Relaxed structures: LaY5Ta2O14

In LaY5Ta2O14, every La atom was replaced by Sc or Lu. Each began in the structure of LaY5Ta2O14, and the atoms and the lattice relaxed within its symmetry.

LaY5Ta2O14 (C2/m), relaxed in PBEsol (VASP):
{"group": "C2/m", "cell": {"a": 7.327, "b": 10.53, "c": 7.494, "beta": 90.04}, "sites": [["La", "2c", 0, 0, 0.5], ["O", "4i", 0.0804, 0.5, 0.7498], ["O", "8j", 0.0211, 0.136, 0.2385], ["O", "8j", 0.1911, 0.369, 0.464], ["O", "8j", 0.1918, 0.3705, 0.036], ["Ta", "2b", 0, 0.5, 0], ["Ta", "2d", 0, 0.5, 0.5], ["Y", "2a", 0, 0, 0], ["Y", "8j", 0.2127, 0.2705, 0.7537]]}

Y5LuTa2O14 (C2/m), held on the lattice of LaY5Ta2O14, relaxed in PBEsol (VASP):
{"group": "C2/m", "cell": {"a": 7.328, "b": 10.529, "c": 7.494, "beta": 90.04}, "sites": [["Lu", "2c", 0, 0, 0.5], ["O", "4i", 0.0764, 0.5, 0.7501], ["O", "8j", 0.0199, 0.1317, 0.2532], ["O", "8j", 0.1937, 0.3707, 0.4659], ["O", "8j", 0.194, 0.3705, 0.0338], ["Ta", "2b", 0, 0.5, 0], ["Ta", "2d", 0, 0.5, 0.5], ["Y", "2a", 0, 0, 0], ["Y", "8j", 0.2151, 0.2698, 0.7489]]}
